Crystal record: Cr3Pd7 (C2/m)

The starting structure is a calculated one from the Alexandria database (agm005536055).

We optimised the atoms and lattice with plane-wave r2SCAN in our DFT code, keeping the symmetry. For comparison we relaxed it with PBEsol (our DFT code) and the machine-learned potential PET-OMat-S.

Computing times, on virtual CPUs of a shared AMD EPYC server
Method | k-points | One run
r2SCAN (our DFT code) | 9×9×6 | 1.8 min on 6 CPUs
r2SCAN (VASP) | 9×9×6 | not given
PBEsol (our DFT code) | 9×9×6 | 1.7 min on 4 CPUs
r2SCAN+rVV10 (our DFT code) | 9×9×6 | 2 min on 2 CPUs
PET-OMat-S | n/a | under 1 s on 1 CPU
One run is the wall time to compute the 10-atom cell from scratch, at fixed geometry with those k-points, plus any analysis of its bands, orbitals and charges, which differs between methods.

r2SCAN tends to overstate a metal's moments. The density of states is a broadened average over interpolated bands, and can be 20% or more from the value at the Fermi level itself. Bulk Cr3Pd7 was computed with parallel spins. At its relaxed geometry under PBEsol, the lower of two antiparallel starts ends about 20 meV per magnetic atom lower, so the moment, gap and stability given are not the ground state's.

The crystal is monoclinic (C2/m). Its primitive cell in POSCAR format:
Cr3Pd7
1.0
7.0232 -1.9813 -0.035
7.0232 1.9813 -0.035
-1.3151 0 5.324
Cr Pd
3 7
Direct
0 0 0
0.1941 0.1941 0.6196
0.8059 0.8059 0.3804
0 0 0.5
0.2034 0.2034 0.1205
0.7966 0.7966 0.8795
0.392 0.392 0.6735
0.608 0.608 0.3265
0.4038 0.4038 0.1796
0.5962 0.5962 0.8204

At 0 K, PBEsol finds no imaginary vibration at the zone centre.

Property | r2SCAN | PBEsol | PET-OMat-S
Formation energy (eV/atom) | −0.123 | −0.002 | −0.060
Spin moment per atom (μB) | 1.07 | 0.89 | n/a
Volume per atom (Å³) | 14.80 | 14.12 | 14.92
Bulk modulus (GPa) | n/a | 180 | 137
Density of states at E_F (states/eV per atom) | 0.97 | 1.17 | n/a
Shear modulus (GPa) | n/a | 79 | 64

It has no band gap in r2SCAN, and the states at the Fermi level are mainly Pd d and Cr d.